Computed properties of Ga8Se7S (P3m1)

The starting structure is that of GaSe (P-6m2), with 1/8 of the Se replaced by S in one ordered arrangement.

Method
We optimised the atoms and lattice with plane-wave PBE+D3(BJ) in VASP, keeping the symmetry. We then ran the hybrid HSE06@PBE (GPAW) on the result. For comparison we relaxed it with the machine-learned potential SevenNet-0+D3(BJ).

Computing times, on virtual CPUs of a shared server
Method | k-points | One run
PBE+D3(BJ) (VASP) | 7×7×1 | not given
TASK (GPAW) | 7×7×1 | 3.4 min on 2 CPUs
HSE06@PBE (GPAW) | 4×4×1 | 99 s on 4 CPUs
SevenNet-0+D3(BJ) | n/a | under 1 s on 1 CPU
One run is the wall time to compute the 16-atom cell from scratch, at fixed geometry with those k-points, plus any analysis of its bands, orbitals and charges, which differs between methods.

The formation energy's elemental references include the S8 molecule.

Structure
The crystal is trigonal (P3m1). Its primitive cell in extended XYZ format, in Å:
16
Lattice="-1.8758 -3.249 0 3.7516 0 0 0 0 31.5599" pbc="T T T"
S 0 -2.166 10.219
Ga 0 0 30.379
Ga 0 0 16.929
Ga 1.876 -1.083 24.871
Ga 1.876 -1.083 22.429
Ga 0 0 14.487
Ga 0 0 1.262
Ga 1.876 -1.083 9.207
Ga 1.876 -1.083 6.759
Se 1.876 -1.083 18.117
Se 1.876 -1.083 29.192
Se 0 -2.166 21.242
Se 0 -2.166 26.061
Se 1.876 -1.083 2.45
Se 1.876 -1.083 13.301
Se 0 -2.166 5.572

Stability
At 0 K, SevenNet-0+D3(BJ) finds no imaginary vibration in a supercell of 64 atoms.

Properties
Method | Band gap (eV) | Formation energy (eV/atom) | Volume per atom (Å³) | Bulk modulus (GPa)
PBE+D3(BJ) | 0.81 | −0.573 | 24.04 | n/a
HSE06@PBE | 1.53 | n/a | n/a | n/a
SevenNet-0+D3(BJ) | n/a | −0.593 | 24.38 | 26

In PBE+D3(BJ) the gap is direct; the valence edge is mainly Se p and Ga p. TASK in the program GPAW disagrees on the band gap, giving 2.01 eV.